Relaxed structures: Ca2Ag3In2

Films of Ca2Ag3In2 with (001) faces were cut to different thicknesses. Each has the bulk's composition, and bare surfaces. Indices refer to the conventional cell of the ordered crystal (C2/m). The in-plane lattice was held at the bulk's, and all atoms relaxed.

The (001) surface of Ca2Ag3In2 (C2/m), 6.5 Å film, relaxed in r2SCAN (VASP):
7
Lattice="4.5108 0 0 -2.2554 5.6662 0 0 0 18.6372" pbc="T T F"
Ag 0 2.818 6.585
Ca 2.255 0.617 7.75
In 2.255 3.9 7.822
Ag 0 2.924 9.319
In 2.255 1.948 10.815
Ca 2.255 5.231 10.887
Ag 0 3.03 12.052

The (001) surface of Ca2Ag3In2 (C2/m), 6.5 Å film, relaxed in PBEsol (GPAW):
7
Lattice="4.4617 0 0 -2.2309 5.5569 0 0 0 18.6372" pbc="T T F"
Ag 0 2.74 6.608
Ca 2.231 0.599 7.762
In 2.231 3.832 7.835
Ag 0 2.867 9.319
In 2.231 1.903 10.803
Ca 2.231 5.136 10.875
Ag 0 2.995 12.029

The (001) surface of Ca2Ag3In2 (C2/m), 13.1 Å film, relaxed in r2SCAN (VASP):
14
Lattice="4.5108 0 0 -2.2554 5.6662 0 0 0 25.1823" pbc="T T F"
Ag 0 2.877 6.567
Ca 2.255 0.635 7.673
In 2.255 3.91 7.784
Ag 0 2.801 9.338
In 2.255 1.934 10.788
Ca 2.255 5.206 10.863
Ag 0 3.038 12.159
Ag 2.255 0.067 13.024
Ca 2.255 3.566 14.319
In 0 1.171 14.394
Ag 2.255 0.304 15.844
In 2.255 4.862 17.398
Ca 0 2.47 17.509
Ag 2.255 0.229 18.615

The (001) surface of Ca2Ag3In2 (C2/m), 13.1 Å film, relaxed in PBEsol (GPAW):
14
Lattice="4.4617 0 0 -2.2309 5.5569 0 0 0 25.1823" pbc="T T F"
Ag 0 2.792 6.622
Ca 2.231 0.622 7.693
In 2.231 3.849 7.814
Ag 0 2.81 9.378
In 2.231 1.88 10.791
Ca 2.231 5.099 10.867
Ag 0 2.959 12.174
Ag 2.231 0.087 13.009
Ca 2.231 3.504 14.315
In 0 1.166 14.391
Ag 2.231 0.236 15.805
In 2.231 4.754 17.368
Ca 0 2.424 17.489
Ag 2.231 0.254 18.56

The (001) surface of Ca2Ag3In2 (C2/m), 19.6 Å film, relaxed in r2SCAN (VASP):
21
Lattice="4.5108 0 0 -2.2554 5.6662 0 0 0 31.7274" pbc="T T F"
Ag 0 2.923 6.532
Ca 2.255 0.686 7.632
In 2.255 3.967 7.735
Ag 0 2.826 9.311
In 2.255 1.915 10.782
Ca 2.255 5.196 10.827
Ag 0 3.023 12.134
Ag 2.255 0.054 13.019
In 0 1.166 14.348
Ca 2.255 3.561 14.284
Ag 2.255 0.181 15.864
Ca 0 2.468 17.443
In 2.255 4.863 17.38
Ag 2.255 0.309 18.708
Ag 2.255 3.006 19.594
Ca 0 0.833 20.9
In 0 4.114 20.945
Ag 2.255 3.203 22.416
In 0 2.062 23.992
Ca 0 5.343 24.095
Ag 2.255 3.106 25.196

The (001) surface of Ca2Ag3In2 (C2/m), 19.6 Å film, relaxed in PBEsol (GPAW):
21
Lattice="4.4617 0 0 -2.2309 5.5569 0 0 0 31.7274" pbc="T T F"
Ag 0 2.85 6.597
Ca 2.231 0.661 7.664
In 2.231 3.89 7.795
Ag 0 2.781 9.358
In 2.231 1.842 10.801
Ca 2.231 5.071 10.86
Ag 0 2.935 12.158
Ag 2.231 0.056 13.033
Ca 2.231 3.488 14.296
In 0 1.149 14.359
Ag 2.231 0.178 15.864
Ca 0 2.424 17.431
In 2.231 4.764 17.369
Ag 2.231 0.3 18.694
Ag 2.231 2.977 19.57
Ca 0 0.842 20.867
In 0 4.071 20.926
Ag 2.231 3.132 22.37
In 0 2.023 23.932
Ca 0 5.252 24.063
Ag 2.231 3.063 25.13
